Trigonal Sn4S7Se from first principles

The starting structure is that of SnS2 (Fd-3m), with 1/8 of the S replaced by Se in one ordered arrangement.

VASP relaxed the cell in PBEsol, with PBE PAW potentials (S, Se, Sn_d), a 450 eV cutoff, Gaussian smearing of 0.02 eV. That geometry also served for the hybrid HSE06@PBE (GPAW) and mBJ (VASP). A copy was also relaxed with the machine-learned potential PET-OMat-S.

Computing times, on virtual CPUs of a shared server
Method | k-points | One run
PBEsol (VASP) | 5×5×5 | not given
mBJ (VASP) | 5×5×5 | not given
HSE06@PBE (GPAW) | 3×3×3 | 3.7 min on 4 CPUs
PET-OMat-S | n/a | under 1 s on 1 CPU
One run is the wall time to compute the 12-atom cell from scratch, at fixed geometry with those k-points, plus any analysis of its bands, orbitals and charges, which differs between methods.

The formation energy's elemental references include the S8 molecule.

The crystal is trigonal (R3m). Its primitive cell in extended XYZ format, in Å:
12
Lattice="3.6968 5.9653 2.1343 0 5.9653 -4.2687 -3.6968 5.9653 2.1343" pbc="T T T"
S -1.805 8.203 -1.042
S 0 8.203 2.085
S 1.805 8.203 -1.042
S 1.811 5.19 1.045
S 0 5.19 -2.091
S 0 2.254 0
S -1.811 5.19 1.045
Se 0 11.305 0
Sn 1.857 9.683 1.072
Sn 0 9.683 -2.145
Sn 0 6.693 0
Sn -1.857 9.683 1.072

Property | Method and value
Band gap (eV) | PBEsol gives 0.84, HSE06@PBE gives 1.68, mBJ gives 1.71
Formation energy (eV/atom) | PBEsol gives −0.419, PET-OMat-S gives −0.377
Volume per atom (Å³) | PBEsol gives 23.53, PET-OMat-S gives 24.67
Bulk modulus (GPa) | PET-OMat-S gives 37
Harmonic-mean electron mass (m_e) | PBEsol gives 0.384, mBJ gives 0.468
Harmonic-mean hole mass (m_e) | mBJ gives 1.06

In PBEsol the gap is direct; the valence edge is mainly S p and Se p; the conduction edge is mainly Sn s and S p.

At 0 K, PET-OMat-S finds no imaginary vibration at the zone centre.